Relaxed structures: TiMn12

One point defect at a time was put into TiMn12: Mn vacancy (14-fold site); Mn vacancy (12-fold site). The perfect cell has 26 atoms. Its lattice was held, and the atoms relaxed.

TiMn12 (C2/m), relaxed in PBEsol:
{"group": "C2/m", "cell": {"a": 9.175, "b": 8.023, "c": 4.449, "beta": 119.01}, "sites": [["Mn", "4e", 0.25, 0.25, 0], ["Mn", "4f", 0.25, 0.25, 0.5], ["Mn", "4g", 0, 0.3619, 0], ["Mn", "4h", 0, 0.2146, 0.5], ["Mn", "4i", 0.138, 0.5, 0.6381], ["Mn", "4i", 0.2147, 0, 0.715], ["Ti", "2a", 0, 0, 0]]}

TiMn12 (C2/m), relaxed in r2SCAN:
{"group": "C2/m", "cell": {"a": 9.206, "b": 8.052, "c": 4.463, "beta": 119.0}, "sites": [["Mn", "4e", 0.25, 0.25, 0], ["Mn", "4f", 0.25, 0.25, 0.5], ["Mn", "4g", 0, 0.3625, 0], ["Mn", "4h", 0, 0.2157, 0.5], ["Mn", "4i", 0.1375, 0.5, 0.6374], ["Mn", "4i", 0.2156, 0, 0.7153], ["Ti", "2a", 0, 0, 0]]}

A neutral Mn vacancy (14-fold site) in TiMn12 (C2/m), 26-atom cell, spin-polarized, relaxed in PBEsol (doubtful: the result may have an error that comes from the set-up or the analysis):
25
Lattice="-4.0117 4.0117 2.2246 4.0117 4.0117 2.2246 4.0117 4.0117 -6.6738" pbc="T T T"
Mn 2.313 4.002 -4.462
Mn 3.992 5.817 -4.475
Mn 2.055 6.056 -3.356
Mn 2.024 9.983 -3.353
Mn 2.009 2.025 -3.341
Mn 5.987 6.021 -3.328
Mn 1.157 4.012 -2.225
Mn -0.001 6.26 -2.248
Mn 4.003 6.931 -2.204
Mn 1.679 8.021 -2.19
Mn 4.003 9.146 -2.201
Mn 2.009 5.998 -1.108
Mn -0.009 2.89 -0.024
Mn 2.313 4.022 0.013
Mn -0.009 5.104 -0.021
Mn 4.011 5.775 0.024
Ti 0.012 8.023 0
Mn 2.915 8.023 0
Mn -1.988 2.052 1.129
Mn -1.957 5.98 1.132
Mn 1.975 6.014 1.103
Ti -3.991 4.012 2.225
Mn 1.05 4.012 2.225
Mn 1.679 8.026 2.19
Mn -0.019 6.218 2.25

A neutral Mn vacancy (12-fold site) in TiMn12 (C2/m), 26-atom cell, relaxed in PBEsol:
25
Lattice="-4.0117 4.0117 2.2246 4.0117 4.0117 2.2246 4.0117 4.0117 -6.6738" pbc="T T T"
Ti 4.002 4.009 -6.645
Mn 2.261 4.012 -4.449
Mn 4.028 5.739 -4.448
Mn 5.057 8.062 -4.378
Mn 2.031 6.012 -3.325
Mn 1.045 3.973 -2.296
Ti 4.002 4.014 -2.253
Mn 0.017 6.296 -2.226
Mn 3.998 6.91 -2.232
Mn 1.716 8.023 -2.225
Mn 3.998 9.137 -2.217
Mn 2.04 2.133 -1.085
Mn 2.035 5.897 -1.073
Mn -1.965 6.024 -1.095
Mn 2.031 10.035 -1.124
Mn 0.02 2.931 0.008
Mn 0.02 5.093 -0.008
Mn 4.004 5.651 0.006
Mn 2.875 8.013 0.005
Mn -1.965 1.999 1.095
Mn 2.035 2.127 1.073
Mn 2.04 5.89 1.085
Mn -1.136 4.022 2.219
Mn -0.008 6.384 2.218
Mn 1.674 8.023 2.225

A neutral Mn vacancy (12-fold site) in TiMn12 (C2/m), 26-atom cell, relaxed in r2SCAN:
25
Lattice="-4.0261 4.0261 2.2314 4.0261 4.0261 2.2314 4.0261 4.0261 -6.6941" pbc="T T T"
Ti 4.024 4.026 -6.658
Mn 2.254 4.026 -4.463
Mn 4.044 5.76 -4.456
Mn 5.072 8.09 -4.398
Mn 2.038 6.034 -3.336
Mn 1.046 3.988 -2.296
Ti 4.024 4.027 -2.267
Mn 0.018 6.318 -2.238
Mn 4.006 6.938 -2.237
Mn 1.727 8.052 -2.231
Mn 4.006 9.167 -2.226
Mn 2.042 2.148 -1.084
Mn 2.038 5.918 -1.071
Mn -1.968 6.05 -1.1
Mn 2.038 10.07 -1.127
Mn 0.017 2.947 0.008
Mn 0.017 5.106 -0.008
Mn 4.021 5.661 0.002
Mn 2.9 8.036 0.012
Mn -1.968 2.002 1.1
Mn 2.038 2.134 1.071
Mn 2.042 5.904 1.084
Mn -1.126 4.042 2.22
Mn -0.005 6.418 2.229
Mn 1.671 8.052 2.231
